Relaxed structures: Ge2Si

Sheets with different numbers of (001) layers were taken from layered Ge2Si, stacked as in the bulk. Each sheet stands free in vacuum, and its atoms and in-plane lattice relaxed.

Ge2Si (I4/mmm), relaxed in rev-vdW-DF2 (VASP):
{"group": "I4/mmm", "cell": {"a": 3.257, "c": 10.504}, "sites": [["Ge", "4e", 0, 0, 0.3615], ["Si", "2a", 0, 0, 0]]}

A sheet of Ge2Si (I4/mmm), 1 layer, unstable to distortion according to a learned potential, relaxed in rev-vdW-DF2 (VASP):
3
Lattice="3.2954 0 0 0 3.2954 0 0 0 15.9595" pbc="T T F"
Ge 1.648 1.648 6.605
Si 0 0 7.98
Ge 1.648 1.648 9.355

A sheet of Ge2Si (I4/mmm), 2 layers, relaxed in rev-vdW-DF2 (VASP):
6
Lattice="3.2124 0 0 0 3.2124 0 0 0 21.0232" pbc="T T F"
Ge 1.606 1.606 6.356
Si 0 0 7.831
Ge 1.606 1.606 9.307
Ge 0 0 11.716
Si 1.606 1.606 13.193
Ge 0 0 14.667

A sheet of Ge2Si (I4/mmm), 3 layers, relaxed in rev-vdW-DF2 (VASP):
9
Lattice="3.2274 0 0 0 3.2274 0 0 0 26.087" pbc="T T F"
Ge 1.614 1.614 6.221
Si 0 0 7.684
Ge 1.614 1.614 9.141
Ge 0 0 11.57
Si 1.614 1.614 13.043
Ge 0 0 14.517
Ge 1.614 1.614 16.945
Si 0 0 18.403
Ge 1.614 1.614 19.866

A sheet of Ge2Si (I4/mmm), 4 layers, relaxed in rev-vdW-DF2 (VASP):
12
Lattice="3.2408 0 0 0 3.2408 0 0 0 31.1507" pbc="T T F"
Ge 1.62 1.62 6.161
Si 0 0 7.613
Ge 1.62 1.62 9.054
Ge 0 0 11.42
Si 1.62 1.62 12.904
Ge 0 0 14.343
Ge 1.62 1.62 16.808
Si 0 0 18.247
Ge 1.62 1.62 19.731
Ge 0 0 22.097
Si 1.62 1.62 23.538
Ge 0 0 24.989
